Crystal record: Sn2NBr (Pmn21)

The starting structure is that of SnS (Pnma), with S replaced by equal parts of N and Br in one ordered arrangement.

Quantum ESPRESSO relaxed the cell in PBE+D3(BJ), with GBRV 1.5 ultrasoft PBE pseudopotentials, cutoffs of 60 Ry for the orbitals and 480 Ry for the density, and Gaussian smearing of 0.02 eV. That geometry also served for the hybrid PBE0@PBE (GPAW). A copy was also relaxed with the machine-learned potential PET-MAD-S 1.6+D3(BJ).

Computing times, on virtual CPUs of a shared server
Method | k-points | One run
PBE+D3(BJ) (Quantum ESPRESSO) | 7×2×6 | 2.1 min on 6 CPUs
SCAN (VASP) | 7×2×6 | not given
PBE0@PBE (GPAW) | 4×1×3 | not given
PET-MAD-S 1.6+D3(BJ) | n/a | under 1 s on 1 CPU
One run is the wall time to compute the 8-atom cell from scratch, at fixed geometry with those k-points, plus any analysis of its bands, orbitals and charges, which differs between methods.

The PBE0@PBE k-mesh misses a band edge, which was reached by a step of 0.39 eV along the PBE+D3(BJ) bands. The formation energy's elemental references include the Br2 molecule.

The crystal is orthorhombic (Pmn21). Its primitive cell in fractional coordinates:
a, b, c = 3.636, 10.874, 4.644 Å; α, β, γ = 90°, 90°, 90°
N 0 0.4111 0.0217
N 0.5 0.5889 0.5217
Br 0.5 0.1104 0.9442
Br 0 0.8896 0.4442
Sn 0 0.2439 0.3031
Sn 0.5 0.4052 0.7311
Sn 0.5 0.7561 0.8031
Sn 0 0.5948 0.2311

At 0 K, PBE+D3(BJ) in the program VASP finds no imaginary vibration at the zone centre.

Property | PBE+D3(BJ) | PBE0@PBE | PET-MAD-S 1.6+D3(BJ)
Band gap (eV) | 0.28 | 1.22 | n/a
Formation energy (eV/atom) | −0.265 | n/a | −0.216
Volume per atom (Å³) | 22.95 | n/a | 22.63
Bulk modulus (GPa) | n/a | n/a | 28